Relaxed structures: Sc5Se4S

In Sc5Se4S, one Se atom in 12 was replaced by Cl or Te. All runs used one cell of 30 atoms, in which the atoms and the lattice relaxed.

Sc5Se4S (I4/m), relaxed in HSE06:
{"group": "I4/m", "cell": {"a": 8.567, "c": 5.375}, "sites": [["S", "2b", 0, 0, 0.5], ["Sc", "2a", 0, 0, 0], ["Sc", "8h", 0.0923, 0.27, 0.5], ["Se", "8h", 0.0941, 0.3043, 0]]}

Cl substituting for Se in Sc5Se4S (I4/m), 1 in 12, relaxed in r2SCAN:
30
Lattice="-8.5673 0.0094 0 0.0093 -8.5954 0 -4.2883 4.3024 8.0943" pbc="T T T"
Cl -2.549 -7.704 0
Sc -5.26 -6.673 0
Se -7.843 -5.971 0
Sc -1.898 -4.986 0
S -4.326 -4.368 0
Sc -6.679 -3.475 0
Se -0.824 -2.546 0
Sc -3.501 -2.069 0
Se -5.895 -0.817 0
Sc -8.444 -0.02 0
Se -5.044 -6.906 2.673
Sc -7.726 -6.233 2.714
Se -1.68 -5.121 2.691
Se -6.877 -3.482 2.669
Sc -9.374 -2.339 2.727
Se -3.472 -1.678 2.669
Sc -6.221 -0.788 2.704
S -8.57 0.016 2.663
Sc -4.276 -4.291 2.786
Sc -2.345 0.8 2.809
Sc -6.624 -3.493 5.285
Sc -8.564 0.012 5.308
Sc -10.5 -5.081 5.39
S -4.282 -4.286 5.431
Se -9.332 -2.604 5.421
Sc -3.447 -1.94 5.381
Se -5.969 -0.818 5.403
Se -11.165 0.82 5.426
Sc -5.095 1.954 5.368
Se -7.76 2.624 5.425

Cl substituting for Se in Sc5Se4S (I4/m), 1 in 12, relaxed in PBEsol:
30
Lattice="-8.4574 0.0145 0 0.0144 -8.4842 0 -4.2359 4.2493 7.9944" pbc="T T T"
Cl -2.521 -7.622 0
Sc -5.188 -6.585 0
Se -7.743 -5.88 0
Sc -1.877 -4.945 0
S -4.271 -4.296 0
Sc -6.601 -3.409 0
Se -0.799 -2.528 0
Sc -3.436 -2.017 0
Se -5.816 -0.793 0
Sc -8.346 -0.011 0
Se -4.968 -6.822 2.642
Se -6.797 -3.443 2.643
Se -3.44 -1.642 2.639
S -8.458 0.016 2.642
Sc -7.607 -6.138 2.681
Se -1.64 -5.043 2.659
Sc -4.214 -4.233 2.715
Sc -9.276 -2.32 2.687
Sc -6.127 -0.795 2.67
Sc -2.324 0.812 2.757
Sc -6.545 -3.423 5.238
Sc -10.349 -5.03 5.324
Sc -3.385 -1.903 5.314
Se -5.876 -0.793 5.335
Sc -8.45 0.016 5.28
Sc -5.054 1.915 5.308
S -4.222 -4.233 5.352
Se -9.204 -2.573 5.352
Se -11.033 0.807 5.352
Se -7.676 2.608 5.355

Cl substituting for Se in Sc5Se4S (I4/m), 1 in 12, relaxed in HSE06:
30
Lattice="-8.5466 0.0234 0 0.0234 -8.5839 0 -4.285 4.3036 8.0585" pbc="T T T"
Cl -2.542 -7.675 0
Sc -5.267 -6.643 0
Se -7.843 -5.94 0
Sc -1.913 -4.976 0
S -4.318 -4.37 0
Sc -6.639 -3.472 0
Se -0.813 -2.556 0
Sc -3.488 -2.097 0
Se -5.858 -0.812 0
Sc -8.408 -0.016 0
S -8.553 0.035 2.625
Se -5.004 -6.894 2.656
Sc -7.694 -6.244 2.703
Se -1.66 -5.103 2.68
Se -6.856 -3.468 2.654
Sc -9.334 -2.284 2.725
Se -3.467 -1.666 2.654
Sc -6.242 -0.754 2.696
Sc -4.258 -4.276 2.832
Sc -2.308 0.792 2.801
Sc -8.543 0.027 5.226
Sc -6.57 -3.488 5.258
Sc -5.073 1.996 5.334
Sc -10.504 -5.034 5.363
S -4.268 -4.268 5.433
Se -9.289 -2.59 5.403
Sc -3.432 -1.964 5.355
Se -5.945 -0.8 5.379
Se -11.141 0.835 5.405
Se -7.752 2.638 5.405

Te substituting for Se in Sc5Se4S (I4/m), 1 in 12, relaxed in r2SCAN:
30
Lattice="-8.6327 0.0093 0 0.0093 -8.6345 0 -4.321 4.3219 8.1496" pbc="T T T"
Te -2.629 -7.82 0
Sc -5.254 -6.644 0
Se -7.875 -5.987 0
Sc -1.952 -5.012 0
S -4.352 -4.34 0
Sc -6.699 -3.504 0
Se -0.814 -2.574 0
Sc -3.534 -2.024 0
Se -5.975 -0.831 0
Sc -8.516 -0.012 0
Se -5.125 -6.927 2.713
Sc -7.816 -6.271 2.728
Se -1.695 -5.133 2.721
Se -6.932 -3.494 2.673
Sc -9.427 -2.35 2.735
Se -3.488 -1.704 2.717
Sc -6.261 -0.794 2.715
S -8.613 0.003 2.715
Sc -4.314 -4.313 2.758
Sc -2.327 0.794 2.844
Sc -6.639 -3.519 5.306
Sc -10.573 -5.106 5.434
S -4.292 -4.318 5.434
Se -9.446 -2.605 5.437
Sc -3.505 -1.959 5.422
Se -6.016 -0.811 5.428
Sc -8.635 0.009 5.392
Sc -5.116 1.963 5.414
Se -7.809 2.618 5.432
Se -11.253 0.828 5.476

Te substituting for Se in Sc5Se4S (I4/m), 1 in 12, relaxed in PBEsol:
30
Lattice="-8.5144 0.0136 0 0.0136 -8.5205 0 -4.264 4.267 8.0517" pbc="T T T"
Te -2.597 -7.723 0
Sc -5.218 -6.58 0
Se -7.795 -5.889 0
Sc -1.912 -4.95 0
S -4.302 -4.294 0
Sc -6.628 -3.434 0
Se -0.792 -2.534 0
Sc -3.469 -2 0
Se -5.871 -0.809 0
Sc -8.388 -0.001 0
Se -6.846 -3.456 2.636
Se -5.027 -6.846 2.677
Sc -7.675 -6.164 2.692
Se -1.657 -5.056 2.688
Sc -4.252 -4.253 2.709
Sc -9.321 -2.333 2.704
Se -3.451 -1.667 2.682
Sc -6.157 -0.801 2.679
S -8.495 0.01 2.686
Sc -2.314 0.806 2.816
Sc -6.564 -3.448 5.236
Sc -8.516 0.014 5.343
Sc -5.07 1.921 5.348
Sc -10.407 -5.054 5.373
S -4.231 -4.258 5.366
Se -9.291 -2.579 5.375
Sc -3.425 -1.911 5.36
Se -5.921 -0.789 5.363
Se -11.11 0.811 5.416
Se -7.715 2.6 5.37

Te substituting for Se in Sc5Se4S (I4/m), 1 in 12, relaxed in HSE06:
30
Lattice="-8.6146 0.0182 0 0.0182 -8.6193 0 -4.3164 4.3188 8.1076" pbc="T T T"
Te -2.631 -7.808 0
Sc -5.23 -6.598 0
Se -7.857 -5.96 0
Sc -1.977 -4.999 0
S -4.34 -4.324 0
Sc -6.654 -3.502 0
Se -0.81 -2.581 0
Sc -3.526 -2.035 0
Se -5.955 -0.824 0
Sc -8.504 -0.004 0
Se -5.101 -6.917 2.695
Sc -7.797 -6.285 2.723
Se -1.677 -5.122 2.704
Se -6.922 -3.481 2.658
Sc -9.398 -2.305 2.727
Se -3.482 -1.689 2.7
Sc -6.279 -0.771 2.709
S -8.594 0.012 2.683
Sc -4.301 -4.3 2.786
Sc -2.285 0.782 2.831
Sc -6.584 -3.518 5.276
Sc -8.618 0.018 5.321
Sc -10.578 -5.071 5.399
S -4.278 -4.307 5.424
Se -9.418 -2.598 5.413
Sc -3.499 -1.984 5.384
Se -5.993 -0.804 5.404
Se -11.239 0.838 5.449
Sc -5.1 1.996 5.38
Se -7.799 2.63 5.407
